Relaxed structures: Co2Cu

In Co2Cu, every Cu atom was replaced by Fe, Pd or Ir. Each began in the structure of Co2Cu, and the atoms and the lattice relaxed within its symmetry.

Co2Fe (I4/mmm), spin-polarized, relaxed in PBE (VASP):
{"group": "I4/mmm", "cell": {"a": 2.495, "c": 10.787}, "sites": [["Co", "4e", 0, 0, 0.3281], ["Fe", "2a", 0, 0, 0]]}

Co2Ir (I4/mmm), held on the lattice of Co2Cu, spin-polarized, relaxed in PBE (VASP):
{"group": "I4/mmm", "cell": {"a": 2.547, "c": 10.44}, "sites": [["Co", "4e", 0, 0, 0.3264], ["Ir", "2a", 0, 0, 0]]}
